Relaxed structures: In2SeS

The S and Se atoms of In2SeS were arranged in different patterns on the sites that they share. All patterns used one cell of 16 atoms with 8 of these sites, and the atoms and the lattice relaxed.

In2SeS (Pnma), relaxed in rev-vdW-DF2 (VASP):
{"group": "Pnma", "cell": {"a": 16.721, "b": 3.969, "c": 6.875}, "sites": [["In", "4c", 0.1652, 0.25, 0.5748], ["In", "4c", 0.167, 0.75, 0.0802], ["S", "4c", 0.0967, 0.75, 0.41], ["Se", "4c", 0.0869, 0.25, 0.9115]]}

In2SeS (Amm2), relaxed in r2SCAN+D3(BJ) (VASP):
{"group": "Amm2", "cell": {"a": 16.638, "b": 3.946, "c": 6.834}, "sites": [["In", "4c", 0.0836, 0, 0.6707], ["In", "4c", 0.416, 0, 0.3375], ["S", "4c", 0.3486, 0, 0.6708], ["Se", "4c", 0.1621, 0, 0.3373]]}

In2SeS (Amm2), relaxed in rev-vdW-DF2 (VASP):
{"group": "Amm2", "cell": {"a": 16.611, "b": 3.972, "c": 6.88}, "sites": [["In", "4c", 0.0846, 0, 0.6628], ["In", "4c", 0.4157, 0, 0.3291], ["S", "4c", 0.1536, 0, 0.3294], ["Se", "4c", 0.3355, 0, 0.6624]]}

In2SeS (C2/m), relaxed in r2SCAN+D3(BJ) (VASP):
{"group": "C2/m", "cell": {"a": 6.835, "b": 3.947, "c": 16.613, "beta": 90.0}, "sites": [["In", "4i", 0.1665, 0.5, 0.1743], ["In", "4i", 0.1665, 0.5, 0.3421], ["S", "4i", 0.1668, 0.5, 0.5905], ["Se", "4i", 0.1668, 0.5, 0.9044]]}

In2SeS (C2/m), relaxed in rev-vdW-DF2 (VASP):
{"group": "C2/m", "cell": {"a": 6.882, "b": 3.974, "c": 16.588, "beta": 90.0}, "sites": [["In", "4i", 0.1668, 0, 0.6574], ["In", "4i", 0.1668, 0, 0.8266], ["S", "4i", 0.1666, 0, 0.4114], ["Se", "4i", 0.1665, 0, 0.093]]}
